Relaxed structures: RhIn

Films of RhIn with (110) faces were cut to different thicknesses. Each has the bulk's composition, and bare surfaces. The in-plane lattice was held at the bulk's, and all atoms relaxed.

The (110) surface of RhIn (Pm-3m), 6.8 Å film, relaxed in PBEsol (VASP):
6
Lattice="3.1901 0 0 0 4.5115 0 0 0 17.5115" pbc="T T F"
In 0 2.256 6.368
Rh 1.595 0 6.637
In 0 0 8.756
Rh 1.595 2.256 8.756
Rh 1.595 0 10.875
In 0 2.256 11.144

The (110) surface of RhIn (Pm-3m), 9.0 Å film, relaxed in PBEsol (VASP):
8
Lattice="3.1901 0 0 0 4.5115 0 0 0 19.7672" pbc="T T F"
In 0 2.256 6.333
Rh 1.595 0 6.649
In 0 0 8.781
Rh 1.595 2.256 8.758
Rh 1.595 0 11.009
In 0 2.256 10.986
Rh 1.595 2.256 13.118
In 0 0 13.434

The (110) surface of RhIn (Pm-3m), 11.3 Å film, relaxed in PBEsol (VASP):
10
Lattice="3.1901 0 0 0 4.5115 0 0 0 22.023" pbc="T T F"
In 0 2.256 6.325
Rh 1.595 0 6.65
In 0 0 8.767
Rh 1.595 2.256 8.777
Rh 1.595 0 11.011
In 0 2.256 11.011
Rh 1.595 2.256 13.246
In 0 0 13.256
Rh 1.595 0 15.373
In 0 2.256 15.698

The (110) surface of RhIn (Pm-3m), 13.5 Å film, relaxed in PBEsol (VASP):
12
Lattice="3.1901 0 0 0 4.5115 0 0 0 24.2787" pbc="T T F"
In 0 2.256 6.328
Rh 1.595 0 6.647
In 0 0 8.765
Rh 1.595 2.256 8.788
Rh 1.595 0 11.029
In 0 2.256 10.999
In 0 0 13.279
Rh 1.595 2.256 13.25
Rh 1.595 0 15.491
In 0 2.256 15.514
Rh 1.595 2.256 17.632
In 0 0 17.95
